Relaxed structures: TiNbAlC

The amount of N in TiNbAlC was varied, by putting it in place of one C atom in cells of 32 and 16 atoms. In each cell the atoms and the lattice relaxed.

N substituting for C in TiNbAlC (P-6m2), 12.5% N, relaxed in r2SCAN (VASP):
{"group": "P3m1", "cell": {"a": 6.121, "c": 13.883}, "sites": [["Al", "1b", "1/3", "2/3", 0.9996], ["Al", "1c", "2/3", "1/3", 0.5011], ["Al", "3d", 0.166, 0.332, 0.5005], ["Al", "3d", 0.3331, 0.1665, 0.9999], ["C", "1a", 0, 0, 0.256], ["C", "3d", 0.0001, 0.5001, 0.2561], ["C", "3d", 0.5, 0.0001, 0.7436], ["N", "1a", 0, 0, 0.7425], ["Nb", "1c", "2/3", "1/3", 0.1627], ["Nb", "1c", "2/3", "1/3", 0.8371], ["Nb", "3d", 0.1667, 0.3334, 0.837], ["Nb", "3d", 0.1667, 0.3334, 0.1628], ["Ti", "1b", "1/3", "2/3", 0.3381], ["Ti", "1b", "1/3", "2/3", 0.6616], ["Ti", "3d", 0.3315, 0.1658, 0.6629], ["Ti", "3d", 0.3333, 0.1666, 0.3378]]}

N substituting for C in TiNbAlC (P-6m2), 12.5% N, relaxed in PBE (GPAW):
{"group": "P3m1", "cell": {"a": 6.141, "c": 13.902}, "sites": [["Al", "1b", "1/3", "2/3", 0.9995], ["Al", "1c", "2/3", "1/3", 0.5011], ["Al", "3d", 0.1661, 0.3322, 0.5004], ["Al", "3d", 0.3331, 0.1665, 0.9999], ["C", "1a", 0, 0, 0.2553], ["C", "3d", 0.0001, 0.5001, 0.2554], ["C", "3d", 0.5, 0.0001, 0.7443], ["N", "1a", 0, 0, 0.7435], ["Nb", "1c", "2/3", "1/3", 0.1631], ["Nb", "1c", "2/3", "1/3", 0.8367], ["Nb", "3d", 0.1666, 0.3332, 0.8364], ["Nb", "3d", 0.1667, 0.3335, 0.1632], ["Ti", "1b", "1/3", "2/3", 0.3375], ["Ti", "1b", "1/3", "2/3", 0.6622], ["Ti", "3d", 0.3318, 0.1659, 0.6634], ["Ti", "3d", 0.3333, 0.1666, 0.3372]]}

N substituting for C in TiNbAlC (P-6m2), 25% N, relaxed in r2SCAN (VASP):
16
Lattice="3.0537 0 0 -1.5268 2.6446 0 0 0 27.7554" pbc="T T T"
Al 1.527 0.882 0.017
Nb 0 1.763 2.282
C 0 0 3.577
Ti 1.527 0.882 4.718
Al 0 1.763 6.977
Ti 1.527 0.882 9.19
N 0 0 10.287
Nb 0 1.763 11.601
Al 1.527 0.882 13.847
Nb 0 1.763 16.109
C 0 0 17.412
Ti 1.527 0.882 18.549
Al 0 1.763 20.81
Ti 1.527 0.882 23.074
C 0 0 24.209
Nb 0 1.763 25.507

N substituting for C in TiNbAlC (P-6m2), 25% N, relaxed in PBE (GPAW):
16
Lattice="3.0658 0 0 -1.5329 2.6551 0 0 0 27.7782" pbc="T T T"
Al 1.533 0.885 0.019
Nb 0 1.77 2.292
C 0 0 3.574
Ti 1.533 0.885 4.717
Al 0 1.77 6.986
Ti 1.533 0.885 9.211
N 0 0 10.311
Nb 0 1.77 11.6
Al 1.533 0.885 13.853
Nb 0 1.77 16.123
C 0 0 17.411
Ti 1.533 0.885 18.549
Al 0 1.77 20.825
Ti 1.533 0.885 23.102
C 0 0 24.24
Nb 0 1.77 25.523
